Relaxed structures: In6S7

Biaxial strain was applied to In6S7 in the (010) plane. Positive strain is tensile. The atoms and the rest of the lattice relaxed, so that the only stress is the imposed one.

In6S7 (P21/m), -0.75% biaxial strain in the (010) plane, relaxed in r2SCAN (VASP):
{"group": "P2_1/m", "cell": {"a": 9.099, "b": 3.927, "c": 17.245, "beta": 101.96}, "sites": [["In", "2e", 0.0228, 0.75, 0.1043], ["In", "2e", 0.0677, 0.75, 0.6224], ["In", "2e", 0.184, 0.25, 0.3111], ["In", "2e", 0.3269, 0.75, 0.969], ["In", "2e", 0.3546, 0.25, 0.5464], ["In", "2e", 0.4673, 0.75, 0.776], ["S", "2e", 0.1166, 0.75, 0.8468], ["S", "2e", 0.1655, 0.75, 0.4951], ["S", "2e", 0.1687, 0.25, 0.0323], ["S", "2e", 0.2415, 0.75, 0.2277], ["S", "2e", 0.2458, 0.25, 0.6753], ["S", "2e", 0.4436, 0.25, 0.4097], ["S", "2e", 0.4626, 0.25, 0.9099]]}

In6S7 (P21/m), -0.75% biaxial strain in the (010) plane, relaxed in PBEsol (Quantum ESPRESSO):
{"group": "P2_1/m", "cell": {"a": 8.985, "b": 3.896, "c": 16.896, "beta": 101.71}, "sites": [["In", "2e", 0.022, 0.75, 0.1059], ["In", "2e", 0.0594, 0.75, 0.6193], ["In", "2e", 0.1868, 0.25, 0.3077], ["In", "2e", 0.3261, 0.75, 0.9685], ["In", "2e", 0.3533, 0.25, 0.5458], ["In", "2e", 0.4575, 0.75, 0.7725], ["S", "2e", 0.1164, 0.75, 0.8417], ["S", "2e", 0.1621, 0.75, 0.4905], ["S", "2e", 0.1686, 0.25, 0.0314], ["S", "2e", 0.2397, 0.25, 0.6753], ["S", "2e", 0.2525, 0.75, 0.2244], ["S", "2e", 0.4475, 0.25, 0.4082], ["S", "2e", 0.4623, 0.25, 0.9075]]}

In6S7 (P21/m), -1.5% biaxial strain in the (010) plane, relaxed in r2SCAN (VASP):
{"group": "P2_1/m", "cell": {"a": 9.03, "b": 3.948, "c": 17.115, "beta": 101.96}, "sites": [["In", "2e", 0.0222, 0.75, 0.105], ["In", "2e", 0.0658, 0.75, 0.6216], ["In", "2e", 0.1848, 0.25, 0.31], ["In", "2e", 0.3267, 0.75, 0.9691], ["In", "2e", 0.354, 0.25, 0.5461], ["In", "2e", 0.4644, 0.75, 0.7755], ["S", "2e", 0.1166, 0.75, 0.8453], ["S", "2e", 0.1645, 0.75, 0.4937], ["S", "2e", 0.1689, 0.25, 0.0321], ["S", "2e", 0.2441, 0.25, 0.6752], ["S", "2e", 0.2442, 0.75, 0.2272], ["S", "2e", 0.445, 0.25, 0.4093], ["S", "2e", 0.4618, 0.25, 0.9092]]}

In6S7 (P21/m), -1.5% biaxial strain in the (010) plane, relaxed in PBEsol (Quantum ESPRESSO):
{"group": "P2_1/m", "cell": {"a": 8.917, "b": 3.917, "c": 16.768, "beta": 101.71}, "sites": [["In", "2e", 0.0212, 0.75, 0.1066], ["In", "2e", 0.0583, 0.75, 0.6187], ["In", "2e", 0.1871, 0.25, 0.3066], ["In", "2e", 0.3259, 0.75, 0.9689], ["In", "2e", 0.3531, 0.25, 0.5457], ["In", "2e", 0.455, 0.75, 0.7723], ["S", "2e", 0.1167, 0.75, 0.8404], ["S", "2e", 0.1618, 0.75, 0.4893], ["S", "2e", 0.1688, 0.25, 0.0315], ["S", "2e", 0.2385, 0.25, 0.6756], ["S", "2e", 0.2549, 0.75, 0.2241], ["S", "2e", 0.4488, 0.25, 0.4078], ["S", "2e", 0.461, 0.25, 0.9068]]}

In6S7 (P21/m), -2.25% biaxial strain in the (010) plane, relaxed in r2SCAN (VASP):
{"group": "P2_1/m", "cell": {"a": 8.962, "b": 3.969, "c": 16.984, "beta": 101.96}, "sites": [["In", "2e", 0.0215, 0.75, 0.1056], ["In", "2e", 0.0644, 0.75, 0.621], ["In", "2e", 0.1853, 0.25, 0.309], ["In", "2e", 0.3266, 0.75, 0.9693], ["In", "2e", 0.3536, 0.25, 0.5459], ["In", "2e", 0.4621, 0.75, 0.7753], ["S", "2e", 0.1166, 0.75, 0.844], ["S", "2e", 0.1638, 0.75, 0.4923], ["S", "2e", 0.1691, 0.25, 0.032], ["S", "2e", 0.2428, 0.25, 0.6752], ["S", "2e", 0.2467, 0.75, 0.2268], ["S", "2e", 0.4464, 0.25, 0.4089], ["S", "2e", 0.4609, 0.25, 0.9085]]}

In6S7 (P21/m), -2.25% biaxial strain in the (010) plane, relaxed in PBEsol (Quantum ESPRESSO):
{"group": "P2_1/m", "cell": {"a": 8.849, "b": 3.941, "c": 16.64, "beta": 101.71}, "sites": [["In", "2e", 0.0203, 0.75, 0.1073], ["In", "2e", 0.058, 0.75, 0.6184], ["In", "2e", 0.1874, 0.25, 0.3058], ["In", "2e", 0.3258, 0.75, 0.9694], ["In", "2e", 0.3529, 0.25, 0.5456], ["In", "2e", 0.4535, 0.75, 0.7723], ["S", "2e", 0.1171, 0.75, 0.8392], ["S", "2e", 0.1616, 0.75, 0.4882], ["S", "2e", 0.169, 0.25, 0.0319], ["S", "2e", 0.238, 0.25, 0.676], ["S", "2e", 0.2568, 0.75, 0.2239], ["S", "2e", 0.45, 0.25, 0.4073], ["S", "2e", 0.4596, 0.25, 0.9061]]}

In6S7 (P21/m), -2.25% biaxial strain in the (010) plane, other dimensions held, relaxed in r2SCAN (VASP):
{"group": "P2_1/m", "cell": {"a": 8.962, "b": 3.909, "c": 16.984, "beta": 101.96}, "sites": [["In", "2e", 0.0232, 0.75, 0.1057], ["In", "2e", 0.0595, 0.75, 0.6193], ["In", "2e", 0.1857, 0.25, 0.3077], ["In", "2e", 0.3265, 0.75, 0.9684], ["In", "2e", 0.354, 0.25, 0.5462], ["In", "2e", 0.4581, 0.75, 0.7735], ["S", "2e", 0.1155, 0.75, 0.8428], ["S", "2e", 0.1624, 0.75, 0.4914], ["S", "2e", 0.1695, 0.25, 0.0317], ["S", "2e", 0.2399, 0.25, 0.6747], ["S", "2e", 0.2506, 0.75, 0.2255], ["S", "2e", 0.4465, 0.25, 0.4086], ["S", "2e", 0.462, 0.25, 0.9081]]}

In6S7 (P21/m), -2.25% biaxial strain in the (010) plane, other dimensions held, relaxed in PBEsol (Quantum ESPRESSO):
{"group": "P2_1/m", "cell": {"a": 8.849, "b": 3.874, "c": 16.64, "beta": 101.71}, "sites": [["In", "2e", 0.0218, 0.75, 0.1072], ["In", "2e", 0.0551, 0.75, 0.6173], ["In", "2e", 0.1866, 0.25, 0.3048], ["In", "2e", 0.3258, 0.75, 0.9684], ["In", "2e", 0.3536, 0.25, 0.546], ["In", "2e", 0.453, 0.75, 0.7711], ["S", "2e", 0.1163, 0.75, 0.8381], ["S", "2e", 0.1607, 0.75, 0.4874], ["S", "2e", 0.1696, 0.25, 0.0317], ["S", "2e", 0.2368, 0.25, 0.676], ["S", "2e", 0.26, 0.75, 0.2227], ["S", "2e", 0.4491, 0.25, 0.4069], ["S", "2e", 0.4613, 0.25, 0.9056]]}
